Relaxed structures: Ge3Si3N8

In Ge3Si3N8, one Ge atom in 6 was replaced by Al, In or Sb. All runs used one cell of 28 atoms, in which the atoms and the lattice relaxed.

Al substituting for Ge in Ge3Si3N8 (R3), 1 in 6, spin-polarized, relaxed in LDA (GPAW):
28
Lattice="0.0004 5.3924 3.8225 4.6843 2.7001 -3.8275 -4.6731 2.6931 -3.8187" pbc="T T T"
N 0.012 5.396 -7.316
N 0.01 5.394 -4.448
Si -1.154 4.046 -4.282
Si 1.757 5.071 -4.303
Si -0.584 7.081 -4.315
N 2.064 3.924 -3.047
N -2.29 4.337 -3.042
N 0.258 7.897 -3.043
Si -0.582 1.688 -2.379
N -2.293 1.688 -1.965
N 4.366 5.276 -1.95
N -2.055 9.222 -1.962
N 0.012 5.392 -1.561
Ge 1.194 4.024 -1.436
Ge -1.761 5.014 -1.449
Ge 0.573 7.103 -1.433
N 0.234 2.519 -1.132
N -2.605 6.616 -1.127
N 2.374 7.059 -1.137
N 2.385 4.391 -0.054
N -0.318 7.952 -0.062
N -2.063 3.834 -0.046
Al 0.568 1.72 0.486
Ge -3.489 6.746 0.473
Ge 2.937 7.725 0.473
N 0 5.394 1.288
Si -1.145 4.028 1.449
Si 1.746 5.068 1.437

In substituting for Ge in Ge3Si3N8 (R3), 1 in 6, spin-polarized, relaxed in LDA (GPAW):
28
Lattice="-0.0111 5.4189 3.8546 4.7686 2.7328 -3.9011 -4.7035 2.7081 -3.8393" pbc="T T T"
N 0.009 5.292 -7.457
N 0.066 5.445 -4.53
Si -1.089 4.078 -4.352
Si 1.835 5.124 -4.393
Si -0.587 7.12 -4.317
Ge 1.24 9.435 -3.441
N 2.151 3.971 -3.125
N 0.297 7.91 -3.073
N -2.124 4.345 -3.034
Si 3.572 6.829 -2.385
N -2.314 1.716 -2.015
N -2.074 9.264 -1.968
N 4.338 5.4 -1.857
Ge 1.263 4.093 -1.515
N 0.07 5.448 -1.548
Ge 0.6 7.157 -1.461
Ge -1.687 5.031 -1.426
N 0.227 2.634 -1.305
N 2.386 7.158 -1.17
N -2.63 6.608 -1.149
N 2.399 4.399 -0.052
N -0.313 7.991 -0.124
N -2.052 3.851 -0.027
In 0.564 1.766 0.501
Ge 2.944 7.741 0.468
N -0.013 5.442 1.312
Si -0.607 7.151 1.385
Si 1.748 5.081 1.452

Sb substituting for Ge in Ge3Si3N8 (R3), 1 in 6, spin-polarized, relaxed in LDA (GPAW):
28
Lattice="-0.0534 5.3466 3.8633 4.7565 2.6857 -3.9463 -4.728 2.7308 -3.8794" pbc="T T T"
N 0.028 5.423 -7.486
N 0.029 5.394 -4.564
Si 1.792 5.055 -4.461
Si -1.113 4.036 -4.412
Si -0.653 7.04 -4.327
N 2.103 3.919 -3.187
N -2.158 4.25 -3.062
N 0.237 7.886 -3.121
Si 3.501 6.735 -2.43
N -2.328 1.695 -2.03
N -2.122 9.192 -2.033
N 4.204 5.267 -1.858
Ge 1.241 4.078 -1.574
N 0.026 5.406 -1.626
Ge 0.573 7.113 -1.509
N 0.252 2.559 -1.377
Ge -1.72 4.997 -1.442
N -2.719 6.552 -1.198
N 2.357 7.053 -1.183
N -0.39 7.883 -0.165
N 2.348 4.297 -0.069
N -2.075 3.816 -0.042
Ge -3.574 6.721 0.435
Ge 2.926 7.661 0.445
Sb 0.608 1.896 0.495
N -0.059 5.35 1.292
Si -0.681 7.027 1.336
Si 1.694 4.994 1.424
